Relaxed structures: Hf4S2Se3Te3

In Hf4S2Se3Te3, one Se atom in 9 (site 1 of 3) was replaced by P, Sb or Bi. All runs used one cell of 36 atoms, in which the atoms and the lattice relaxed.

P substituting for Se (site 1 of 3) in Hf4S2Se3Te3 (P3m1), 1 in 9, relaxed in PBE+D3(BJ) (VASP):
{"group": "P31m", "cell": {"a": 6.463, "c": 24.849}, "sites": [["Hf", "3c", 0, 0.3224, 0.2644], ["Hf", "3c", 0, "1/3", 0.7408], ["Hf", "3c", 0, 0.3335, 0.9841], ["Hf", "3c", 0, 0.3336, 0.5174], ["P", "1a", 0, 0, 0.3206], ["S", "1a", 0, 0, 0.5702], ["S", "2b", "1/3", "2/3", 0.5703], ["S", "3c", 0, 0.6667, 0.6859], ["Se", "1a", 0, 0, 0.8053], ["Se", "2b", "1/3", "2/3", 0.324], ["Se", "2b", "1/3", "2/3", 0.8053], ["Se", "3c", 0, 0.6668, 0.9223], ["Te", "1a", 0, 0, 0.0608], ["Te", "2b", "1/3", "2/3", 0.0605], ["Te", "3c", 0, 0.6618, 0.1859], ["Te", "3c", 0, 0.6682, 0.4401]]}

Sb substituting for Se (site 1 of 3) in Hf4S2Se3Te3 (P3m1), 1 in 9, relaxed in PBE+D3(BJ) (VASP):
{"group": "P31m", "cell": {"a": 6.484, "c": 24.822}, "sites": [["Hf", "3c", 0, 0.3328, 0.5187], ["Hf", "3c", 0, 0.3333, 0.7416], ["Hf", "3c", 0, 0.3334, 0.9843], ["Hf", "3c", 0, 0.336, 0.2591], ["S", "1a", 0, 0, 0.5712], ["S", "2b", "1/3", "2/3", 0.5713], ["S", "3c", 0, 0.6666, 0.6869], ["Sb", "1a", 0, 0, 0.3322], ["Se", "1a", 0, 0, 0.806], ["Se", "2b", "1/3", "2/3", 0.3212], ["Se", "2b", "1/3", "2/3", 0.806], ["Se", "3c", 0, 0.6667, 0.9227], ["Te", "1a", 0, 0, 0.0605], ["Te", "2b", "1/3", "2/3", 0.0605], ["Te", "3c", 0, 0.6661, 0.4415], ["Te", "3c", 0, 0.6673, 0.1825]]}

Bi substituting for Se (site 1 of 3) in Hf4S2Se3Te3 (P3m1), 1 in 9, relaxed in PBE+D3(BJ) (VASP):
{"group": "P31m", "cell": {"a": 6.482, "c": 24.971}, "sites": [["Bi", "1a", 0, 0, 0.3344], ["Hf", "3c", 0, 0.3326, 0.5204], ["Hf", "3c", 0, 0.3333, 0.7421], ["Hf", "3c", 0, 0.3335, 0.9835], ["Hf", "3c", 0, 0.3389, 0.2568], ["S", "1a", 0, 0, 0.5727], ["S", "2b", "1/3", "2/3", 0.5727], ["S", "3c", 0, 0.6667, 0.6877], ["Se", "1a", 0, 0, 0.8061], ["Se", "2b", "1/3", "2/3", 0.3195], ["Se", "2b", "1/3", "2/3", 0.8061], ["Se", "3c", 0, 0.6667, 0.9222], ["Te", "1a", 0, 0, 0.0592], ["Te", "2b", "1/3", "2/3", 0.0593], ["Te", "3c", 0, 0.665, 0.4437], ["Te", "3c", 0, 0.6681, 0.1809]]}
